Relaxed structures: InMn2GaO6

One point defect at a time was put into InMn2GaO6: Ga-on-Mn antisite (site 1 of 2); In-on-Mn antisite (site 1 of 2); In vacancy. The perfect cell has 40 atoms. Its lattice was held, and the atoms relaxed.

InMn2GaO6 (R3), spin-polarized, relaxed in r2SCAN:
{"group": "R3", "cell": {"a": 5.124, "c": 14.032}, "sites": [["Ga", "3a", 0, 0, 0.6935], ["In", "3a", 0, 0, 0.2071], ["Mn", "3a", 0, 0, 0.0001], ["Mn", "3a", 0, 0, 0.486], ["O", "9b", 0.0119, 0.6261, 0.2636], ["O", "9b", 0.0382, 0.3612, 0.7529]]}

InMn2GaO6 (R3), spin-polarized, relaxed in PBEsol:
{"group": "R3", "cell": {"a": 5.12, "c": 13.901}, "sites": [["Ga", "3a", 0, 0, 0.6959], ["In", "3a", 0, 0, 0.2079], ["Mn", "3a", 0, 0, 0.4887], ["Mn", "3a", 0, 0, 0.9993], ["O", "9b", 0.0147, 0.6232, 0.2615], ["O", "9b", 0.0292, 0.3614, 0.7533]]}

A neutral Ga-on-Mn antisite (site 1 of 2) in InMn2GaO6 (R3), 40-atom cell, spin-polarized, relaxed in r2SCAN:
40
Lattice="-5.1239 2.9583 -4.6772 0 5.9165 4.6772 5.1239 2.9583 -4.6772" pbc="T T T"
Ga 0.002 5.913 -9.267
Mn 2.577 4.445 -6.852
Mn -2.557 4.421 -6.847
Mn -0.011 8.878 -6.844
O -0.736 4.307 -5.906
O 1.763 6.077 -5.907
O -1.02 7.352 -5.906
Ga 0.003 5.913 -5.071
O -1.626 2.734 -3.713
O 3.437 2.681 -3.665
O 0.611 4.489 -3.713
O -4.514 4.556 -3.671
O -1.536 6.1 -3.713
O 3.574 6.096 -3.71
O 0.934 7.152 -3.713
O -1.937 8.914 -3.713
O 1.088 10.504 -3.661
In -2.557 4.448 -2.919
In 2.554 4.433 -2.918
In 0.011 8.862 -2.918
Mn 0.003 5.913 -2.154
O -0.788 1.373 -1.23
O 1.752 3.112 -1.22
O -1.023 4.402 -1.222
O -3.301 5.8 -1.219
O 1.827 5.783 -1.223
O 4.331 7.511 -1.224
O -0.794 7.557 -1.223
O 1.555 8.832 -1.219
O -3.542 8.866 -1.227
Ga -0.009 2.95 -0.397
Ga -2.558 7.406 -0.399
Ga 2.576 7.387 -0.398
Mn -2.555 4.443 -0.009
Mn 2.555 4.434 -0.011
Mn 0.009 8.865 -0.01
O 0.926 4.217 0.969
O -1.929 5.967 0.972
O 1.014 7.562 0.972
In 0.004 5.913 1.818

A neutral Ga-on-Mn antisite (site 1 of 2) in InMn2GaO6 (R3), 40-atom cell, spin-polarized, relaxed in PBEsol:
40
Lattice="-5.1203 2.9562 -4.6338 0 5.9124 4.6338 5.1203 2.9562 -4.6338" pbc="T T T"
Ga 0.003 5.91 -9.183
Mn -2.558 4.422 -6.808
Mn 2.572 4.437 -6.808
Mn -0.006 8.871 -6.808
O -0.782 4.307 -5.854
O 1.784 6.032 -5.854
O -0.992 7.393 -5.855
Ga 0.003 5.911 -5.056
O -1.628 2.704 -3.65
O 3.594 6.1 -3.651
O 3.432 2.679 -3.628
O 0.586 4.499 -3.646
O -4.511 4.556 -3.627
O -1.51 6.111 -3.646
O 0.934 7.121 -3.647
O -1.959 8.926 -3.649
O 1.087 10.496 -3.628
In -2.548 4.441 -2.899
In 2.55 4.436 -2.898
In 0.006 8.854 -2.898
Mn 0.003 5.91 -2.174
O -0.804 1.368 -1.225
O 1.782 3.081 -1.213
O -0.994 4.438 -1.213
O -3.335 5.784 -1.213
O 1.776 5.783 -1.213
O -0.774 7.51 -1.213
O 4.339 7.482 -1.225
O -3.527 8.879 -1.225
O 1.563 8.865 -1.213
Ga 0.001 2.949 -0.422
Ga -2.56 7.391 -0.422
Ga 2.567 7.389 -0.422
Mn -2.55 4.437 0.004
Mn 2.555 4.436 0.005
Mn 0.003 8.858 0.005
O 0.925 4.182 0.997
O -1.954 5.974 0.995
O 1.037 7.573 0.995
In 0.003 5.91 1.777

A neutral In-on-Mn antisite (site 1 of 2) in InMn2GaO6 (R3), 40-atom cell, spin-polarized, relaxed in r2SCAN:
{"group": "R3", "cell": {"a": 10.248, "c": 14.032}, "sites": [["Ga", "3a", 0, 0, 0.3048], ["Ga", "9b", 0.0053, 0.5027, 0.3053], ["In", "3a", 0, 0, 0.0106], ["In", "3a", 0, 0, 0.7957], ["In", "9b", 0.1696, 0.8297, 0.1275], ["Mn", "3a", 0, 0, 0.5124], ["Mn", "9b", 0.0022, 0.5022, 0.5124], ["Mn", "9b", 0.1667, 0.3335, 0.3332], ["O", "9b", 0.0036, 0.1878, 0.7354], ["O", "9b", 0.0063, 0.6915, 0.7347], ["O", "9b", 0.017, 0.3374, 0.2476], ["O", "9b", 0.018, 0.8375, 0.2456], ["O", "9b", 0.0234, 0.1603, 0.4029], ["O", "9b", 0.1641, 0.1579, 0.9088], ["O", "9b", 0.1656, 0.6825, 0.2464], ["O", "9b", 0.1706, 0.472, 0.7437]]}

A neutral In-on-Mn antisite (site 1 of 2) in InMn2GaO6 (R3), 40-atom cell, spin-polarized, relaxed in PBEsol:
{"group": "R3", "cell": {"a": 10.241, "c": 13.901}, "sites": [["Ga", "3a", 0, 0, 0.3027], ["Ga", "9b", 0.0056, 0.5024, 0.3035], ["In", "3a", 0, 0, 0.0106], ["In", "3a", 0, 0, 0.7938], ["In", "9b", 0.1692, 0.8289, 0.1269], ["Mn", "3a", 0, 0, 0.5099], ["Mn", "9b", 0.0022, 0.502, 0.5109], ["Mn", "9b", 0.1667, 0.8332, 0.334], ["O", "9b", 0.0049, 0.1909, 0.7377], ["O", "9b", 0.0079, 0.6944, 0.7365], ["O", "9b", 0.0138, 0.3338, 0.2472], ["O", "9b", 0.014, 0.8335, 0.2452], ["O", "9b", 0.0248, 0.1591, 0.4048], ["O", "9b", 0.1635, 0.161, 0.9085], ["O", "9b", 0.1698, 0.6822, 0.2463], ["O", "9b", 0.1709, 0.4718, 0.7443]]}

A neutral In vacancy in InMn2GaO6 (R3), 40-atom cell, spin-polarized, relaxed in r2SCAN:
{"group": "R3", "cell": {"a": 10.248, "c": 14.032}, "sites": [["Ga", "3a", 0, 0, 0.2996], ["Ga", "9b", 0.0031, 0.5014, 0.3047], ["In", "9b", 0.0105, 0.5082, 0.7938], ["Mn", "3a", 0, 0, 0.5077], ["Mn", "3a", 0, 0, 0.9967], ["Mn", "9b", 0.0001, 0.4948, 0.0032], ["Mn", "9b", 0.0294, 0.5125, 0.506], ["O", "9b", 0.0005, 0.8413, 0.9222], ["O", "9b", 0.0022, 0.3266, 0.2416], ["O", "9b", 0.0065, 0.7031, 0.7445], ["O", "9b", 0.0086, 0.2054, 0.7317], ["O", "9b", 0.0142, 0.1548, 0.4075], ["O", "9b", 0.0152, 0.8316, 0.2495], ["O", "9b", 0.1709, 0.0293, 0.0705], ["O", "9b", 0.1724, 0.685, 0.2444]]}

A neutral In vacancy in InMn2GaO6 (R3), 40-atom cell, spin-polarized, relaxed in PBEsol:
{"group": "R3", "cell": {"a": 10.241, "c": 13.901}, "sites": [["Ga", "3a", 0, 0, 0.2987], ["Ga", "9b", 0.0027, 0.5017, 0.3035], ["In", "9b", 0.0088, 0.506, 0.7921], ["Mn", "3a", 0, 0, 0.508], ["Mn", "3a", 0, 0, 0.9956], ["Mn", "9b", 0.0222, 0.5099, 0.5059], ["Mn", "9b", 0.1627, 0.335, 0.3374], ["O", "9b", 0.0033, 0.3253, 0.2426], ["O", "9b", 0.0058, 0.8431, 0.9211], ["O", "9b", 0.006, 0.7019, 0.7443], ["O", "9b", 0.0097, 0.2067, 0.7349], ["O", "9b", 0.0117, 0.8275, 0.2481], ["O", "9b", 0.0168, 0.1555, 0.4071], ["O", "9b", 0.1728, 0.0328, 0.0716], ["O", "9b", 0.1743, 0.6849, 0.2449]]}
